Relaxed structures: LiAg2Ga

Films of LiAg2Ga with (110) faces were cut to different thicknesses. Each has the bulk's composition, and bare surfaces. The in-plane lattice was held at the bulk's, and all atoms relaxed.

The (110) surface of LiAg2Ga (Fm-3m), 4.4 Å film, relaxed in PBEsol (GPAW):
8
Lattice="4.4205 0 0 0 6.2516 0 0 0 15.2089" pbc="T T F"
Li 2.21 3.126 6.045
Ga 2.21 0 6.467
Ag 0 1.429 6.69
Ag 0 4.823 6.69
Ag 2.21 1.697 8.519
Ag 2.21 4.555 8.519
Ga 0 3.126 8.741
Li 0 0 9.164

The (110) surface of LiAg2Ga (Fm-3m), 6.6 Å film, relaxed in PBEsol (GPAW):
12
Lattice="4.4205 0 0 0 6.2516 0 0 0 17.4177" pbc="T T F"
Li 2.21 3.126 6.261
Ga 2.21 0 6.494
Ag 0 1.499 6.586
Ag 0 4.753 6.586
Li 0 0 8.709
Ag 2.21 1.595 8.709
Ga 0 3.126 8.709
Ag 2.21 4.657 8.709
Ag 0 1.499 10.832
Ag 0 4.753 10.832
Ga 2.21 0 10.924
Li 2.21 3.126 11.156

The (110) surface of LiAg2Ga (Fm-3m), 8.8 Å film, relaxed in PBEsol (GPAW):
16
Lattice="4.4205 0 0 0 6.2516 0 0 0 19.6266" pbc="T T F"
Li 2.21 3.126 6.233
Ga 2.21 0 6.324
Ag 0 1.434 6.654
Ag 0 4.818 6.654
Ag 2.21 1.552 8.586
Ag 2.21 4.7 8.586
Ga 0 3.126 8.748
Li 0 0 8.916
Li 2.21 3.126 10.711
Ga 2.21 0 10.879
Ag 0 1.574 11.041
Ag 0 4.678 11.041
Ag 2.21 1.692 12.972
Ag 2.21 4.56 12.972
Ga 0 3.126 13.302
Li 0 0 13.393
